Relaxed structures: LiBaBi

One point defect at a time was put into LiBaBi: Li vacancy; Ba-on-Li antisite; H interstitial. The perfect cell has 24 atoms. Its lattice was held, and the atoms relaxed.

A neutral Li vacancy in LiBaBi (P63/mmc), 24-atom cell, spin-polarized, relaxed in PBEsol:
{"group": "P-6m2", "cell": {"a": 9.947, "c": 9.011}, "sites": [["Ba", "2h", "1/3", "2/3", 0.2496], ["Ba", "6n", 0.3424, 0.1712, 0.2561], ["Bi", "1b", 0, 0, 0.5], ["Bi", "1e", "2/3", "1/3", 0], ["Bi", "3j", 0.1657, 0.3315, 0], ["Bi", "3k", 0.0058, 0.5029, 0.5], ["Li", "1a", 0, 0, 0], ["Li", "3j", 0.0004, 0.5002, 0], ["Li", "3k", 0.1672, 0.3345, 0.5]]}

A neutral Li vacancy in LiBaBi (P63/mmc), 24-atom cell, spin-polarized, relaxed in r2SCAN:
{"group": "P-6m2", "cell": {"a": 10.023, "c": 9.276}, "sites": [["Ba", "2h", "1/3", "2/3", 0.2513], ["Ba", "6n", 0.3249, 0.1625, 0.2443], ["Bi", "1b", 0, 0, 0.5], ["Bi", "1e", "2/3", "1/3", 0], ["Bi", "3j", 0.1705, 0.3409, 0], ["Bi", "3k", 0.5009, 0.0017, 0.5], ["Li", "1f", "2/3", "1/3", 0.5], ["Li", "3j", 0.0004, 0.5002, 0], ["Li", "3k", 0.1668, 0.3336, 0.5]]}

A neutral Ba-on-Li antisite in LiBaBi (P63/mmc), 24-atom cell, relaxed in PBEsol:
24
Lattice="0 0 9.0112 9.9473 0 0 -4.9736 8.6146 0" pbc="T T T"
Ba 4.959 0.026 0.049
Ba -0.014 2.871 1.26
Bi 2.62 1.361 2.342
Bi 7.299 1.361 2.342
Bi -0.014 5.92 2.304
Li -2.507 7.185 2.432
Li 2.478 7.185 2.432
Li 4.959 2.885 2.51
Bi 4.959 5.75 2.493
Ba -0.014 0.114 4.535
Ba -2.391 4.268 4.536
Ba 2.362 4.268 4.536
Ba -0.014 8.601 4.617
Li 4.959 5.747 6.29
Bi 4.959 2.888 6.698
Bi -2.512 7.174 6.731
Bi 2.483 7.174 6.731
Li 2.462 1.445 6.934
Li 7.457 1.445 6.934
Bi -0.014 2.875 6.854
Li -0.014 5.733 7.005
Ba 2.748 4.452 8.981
Ba 7.171 4.452 8.981
Ba 4.959 8.314 8.975

A neutral H interstitial in LiBaBi (P63/mmc), 24-atom cell, relaxed in PBEsol:
25
Lattice="0 0 9.0112 9.9473 0 0 -4.9736 8.6146 0" pbc="T T T"
Ba 2.686 4.384 0.027
Ba 7.353 4.369 0.027
Ba 5.007 8.404 0.027
Bi 2.578 1.383 2.049
Bi 7.46 1.38 2.077
Li 0.046 2.845 2.117
Bi 0.048 5.771 2.077
Li 5.02 2.857 2.495
Li -2.452 7.146 2.495
Bi 5.022 5.715 2.553
Li 2.546 7.145 2.552
H 0.048 2.844 3.946
Ba 0.057 0.348 4.505
Ba -2.119 4.095 4.502
Ba 2.215 4.084 4.505
Ba 0.033 8.595 4.506
Li 5.02 5.716 5.992
Bi 5.017 2.856 6.629
Bi -2.452 7.148 6.629
Bi 2.539 7.148 6.601
Li 7.498 1.407 7.018
Li 0.044 5.725 7.018
Li 2.538 1.406 7.074
Bi 0.044 2.846 7.221
Ba 0.057 8.582 8.987

A neutral H interstitial in LiBaBi (P63/mmc), 24-atom cell, relaxed in r2SCAN:
25
Lattice="0 0 9.2758 10.0231 0 0 -5.0115 8.6802 0" pbc="T T T"
Ba 2.655 4.374 0.033
Ba 7.46 4.373 0.033
Ba 5.057 8.534 0.033
Bi 2.606 1.389 2.179
Bi 7.509 1.388 2.18
Bi 0.046 5.823 2.18
Li 0.046 2.867 2.303
Li 5.058 2.878 2.479
Bi 5.058 5.76 2.527
Li -2.47 7.201 2.479
Li 2.562 7.201 2.481
H 0.046 2.867 4.093
Ba 0.047 0.311 4.628
Ba -2.167 4.145 4.628
Ba 2.26 4.144 4.628
Ba 0.046 8.654 4.64
Li 5.058 5.76 6.437
Bi 5.058 2.873 6.87
Bi -2.465 7.204 6.87
Bi 2.557 7.204 6.869
Li 2.559 1.416 7.159
Li 7.557 1.416 7.157
Li 0.046 5.768 7.157
Bi 0.046 2.867 7.368
Ba 0.047 8.653 9.26
